Crystal record: PbCd2ZnSe4 (P1)

PbCd2ZnSe4 was modelled from PbCd2ZnSe4 (Pm; itself made from CdSe by substitution) by rearranging the Zn and Cd atoms into a pattern of space group P1.

How was it computed?
HSE06: hybrid DFT (VASP), gave the structure
r2SCAN: meta-GGA DFT (VASP), relaxed for itself

Computing times, on virtual CPUs of a shared Intel Xeon server
Method | k-points | One run
HSE06 (VASP) | 2×2×2 | 10 min on 16 CPUs
r2SCAN (VASP) | 4×4×4 | 7.8 min on 16 CPUs
B1WC (VASP) | 2×2×2 | 5.5 min on 16 CPUs
One run is the wall time to compute the 16-atom cell from scratch, at fixed geometry with those k-points, plus any analysis of its bands, orbitals and charges, which differs between methods. Semilocal runs correct the energies, forces and stresses of HSE06 (VASP) for a coarse k-mesh, and a single run's time leaves them out.

An atom moved by 1.3 Å as the cell relaxed, so its bonds may not be those that it was built with. The cell's proportions changed by 33% as it relaxed. Spin-orbit coupling is left out of the properties listed below, though the crystal holds Pb. The HSE06 k-mesh is coarse, which can put its gap about 0.05 eV off.

Where are the atoms?
The crystal is triclinic, P1 (No. 1), with a = 7.483 Å, b = 8.144 Å, c = 8.292 Å, α = 66.7°, β = 78.2°, γ = 70.3°. Its sites are Zn (0.995, 0.405, 0.164), (0.011, 0.433, 0.659); Cd (0.005, 0.909, 0.157), (0.507, 0.649, 0.396), (0.476, 0.180, 0.387), (0.016, 0.932, 0.647); Se (0.882, 0.594, 0.356), (0.852, 0.130, 0.341), (0.352, 0.690, 0.122), (0.316, 0.203, 0.125), (0.890, 0.153, 0.836), (0.895, 0.624, 0.853), (0.391, 0.857, 0.605), (0.361, 0.363, 0.614); Pb (0.520, 0.439, 0.876), (0.537, 0.934, 0.864).

What does the calculation predict?
Method | Band gap (eV) | Formation energy (eV/atom) | Volume per atom (Å³)
HSE06 | 1.83 | −0.643 | 27.22
r2SCAN | 1.46 | −0.660 | 26.99

In HSE06 the gap is indirect. PBEsol in the program VASP disagrees on the band gap, giving 0.86 eV.

What is known of its stability?
At 0 K, the machine-learned potential PET-OMat-S finds no imaginary vibration in a supercell of 32 atoms. In HSE06 another ordering, of space group Pm, lies 17 meV/atom lower.